Relaxed structures: Y3InS6

In Y3InS6, every Y atom was replaced by Ga, La or Lu. Each began in the structure of Y3InS6, and the atoms and the lattice relaxed within its symmetry.

Y3InS6 (R3), relaxed in SCAN+rVV10 (VASP):
{"group": "R3", "cell": {"a": 6.807, "c": 18.205}, "sites": [["In", "3a", 0, 0, 0.6997], ["S", "9b", 0.0337, 0.3532, 0.7646], ["S", "9b", 0.0378, 0.6712, 0.2666], ["Y", "3a", 0, 0, 0.1994], ["Y", "3a", 0, 0, 0.4973], ["Y", "3a", 0, 0, 0.9966]]}

Ga3InS6 (R3), relaxed in r2SCAN (our DFT code):
{"group": "R3", "cell": {"a": 6.264, "c": 16.94}, "sites": [["Ga", "3a", 0, 0, 0.1998], ["Ga", "3a", 0, 0, 0.4974], ["Ga", "3a", 0, 0, 0.9908], ["In", "3a", 0, 0, 0.7072], ["S", "9b", 0.0026, 0.6916, 0.5968], ["S", "9b", 0.0223, 0.3046, 0.1003]]}

Ga3InS6 (R3), relaxed in PBEsol (our DFT code):
{"group": "R3", "cell": {"a": 6.239, "c": 16.825}, "sites": [["Ga", "3a", 0, 0, 0.2006], ["Ga", "3a", 0, 0, 0.4977], ["Ga", "3a", 0, 0, 0.9913], ["In", "3a", 0, 0, 0.7081], ["S", "9b", 0.0028, 0.6936, 0.5964], ["S", "9b", 0.0231, 0.3028, 0.0998]]}

Ga3InS6 (R3), relaxed in WC (GPAW):
{"group": "R3", "cell": {"a": 6.257, "c": 16.862}, "sites": [["Ga", "3a", 0, 0, 0.2003], ["Ga", "3a", 0, 0, 0.4984], ["Ga", "3a", 0, 0, 0.9922], ["In", "3a", 0, 0, 0.7079], ["S", "9b", 0.0025, 0.694, 0.5965], ["S", "9b", 0.0218, 0.3027, 0.0995]]}

Ga3InS6 (R3), relaxed in SCAN+rVV10 (VASP):
{"group": "R3", "cell": {"a": 6.236, "c": 16.865}, "sites": [["Ga", "3a", 0, 0, 0.0085], ["Ga", "3a", 0, 0, 0.5013], ["Ga", "3a", 0, 0, 0.8004], ["In", "3a", 0, 0, 0.2922], ["S", "9b", 0.0249, 0.6692, 0.0702], ["S", "9b", 0.0513, 0.3616, 0.5668]]}

La3InS6 (R3), relaxed in PBEsol (our DFT code):
{"group": "R3", "cell": {"a": 7.132, "c": 18.189}, "sites": [["In", "3a", 0, 0, 0.2996], ["La", "3a", 0, 0, 0.0113], ["La", "3a", 0, 0, 0.5121], ["La", "3a", 0, 0, 0.7953], ["S", "9b", 0.0127, 0.7242, 0.3975], ["S", "9b", 0.013, 0.3832, 0.5676]]}

La3InS6 (R3), relaxed in SCAN+rVV10 (VASP):
{"group": "R3", "cell": {"a": 7.163, "c": 18.38}, "sites": [["In", "3a", 0, 0, 0.2999], ["La", "3a", 0, 0, 0.0112], ["La", "3a", 0, 0, 0.5127], ["La", "3a", 0, 0, 0.7955], ["S", "9b", 0.0096, 0.3808, 0.5678], ["S", "9b", 0.0137, 0.7238, 0.397]]}

Lu3InS6 (R3), relaxed in PBEsol (our DFT code):
{"group": "R3", "cell": {"a": 6.649, "c": 17.894}, "sites": [["In", "3a", 0, 0, 0.2989], ["Lu", "3a", 0, 0, 0.0024], ["Lu", "3a", 0, 0, 0.4991], ["Lu", "3a", 0, 0, 0.8022], ["S", "9b", 0.0015, 0.3055, 0.9025], ["S", "9b", 0.0027, 0.6986, 0.4011]]}

Lu3InS6 (R3), relaxed in WC (GPAW):
{"group": "R3", "cell": {"a": 6.653, "c": 17.895}, "sites": [["In", "3a", 0, 0, 0.2989], ["Lu", "3a", 0, 0, 0.0025], ["Lu", "3a", 0, 0, 0.4993], ["Lu", "3a", 0, 0, 0.802], ["S", "9b", 0.0019, 0.3059, 0.9025], ["S", "9b", 0.0028, 0.6988, 0.401]]}

Lu3InS6 (R3), relaxed in SCAN+rVV10 (VASP):
{"group": "R3", "cell": {"a": 6.661, "c": 17.917}, "sites": [["In", "3a", 0, 0, 0.2995], ["Lu", "3a", 0, 0, 0.0019], ["Lu", "3a", 0, 0, 0.4999], ["Lu", "3a", 0, 0, 0.801], ["S", "9b", 0.0011, 0.6974, 0.4014], ["S", "9b", 0.0031, 0.3072, 0.9023]]}

Lu3InS6 (R3), held on the lattice of Y3InS6, relaxed in r2SCAN (our DFT code):
{"group": "R3", "cell": {"a": 6.831, "c": 18.295}, "sites": [["In", "3a", 0, 0, 0.2989], ["Lu", "3a", 0, 0, 0.0019], ["Lu", "3a", 0, 0, 0.4988], ["Lu", "3a", 0, 0, 0.8018], ["S", "9b", 0.0018, 0.699, 0.4015], ["S", "9b", 0.0032, 0.3056, 0.9025]]}

Lu3InS6 (R3), held on the lattice of Y3InS6, relaxed in PBEsol (our DFT code):
{"group": "R3", "cell": {"a": 6.782, "c": 18.06}, "sites": [["In", "3a", 0, 0, 0.2986], ["Lu", "3a", 0, 0, 0.0023], ["Lu", "3a", 0, 0, 0.4989], ["Lu", "3a", 0, 0, 0.8017], ["S", "9b", 0.0016, 0.6993, 0.4015], ["S", "9b", 0.002, 0.3037, 0.9025]]}

Lu3InS6 (R3), held on the lattice of Y3InS6, relaxed in WC (GPAW):
{"group": "R3", "cell": {"a": 6.777, "c": 18.043}, "sites": [["In", "3a", 0, 0, 0.2986], ["Lu", "3a", 0, 0, 0.0025], ["Lu", "3a", 0, 0, 0.4992], ["Lu", "3a", 0, 0, 0.8015], ["S", "9b", 0.0018, 0.6995, 0.4014], ["S", "9b", 0.0023, 0.3042, 0.9025]]}

Lu3InS6 (R3), held on the lattice of Y3InS6, relaxed in SCAN+rVV10 (VASP):
{"group": "R3", "cell": {"a": 6.808, "c": 18.198}, "sites": [["In", "3a", 0, 0, 0.2993], ["Lu", "3a", 0, 0, 0.0012], ["Lu", "3a", 0, 0, 0.499], ["Lu", "3a", 0, 0, 0.8012], ["S", "9b", 0.0004, 0.6978, 0.4018], ["S", "9b", 0.0026, 0.3053, 0.9024]]}
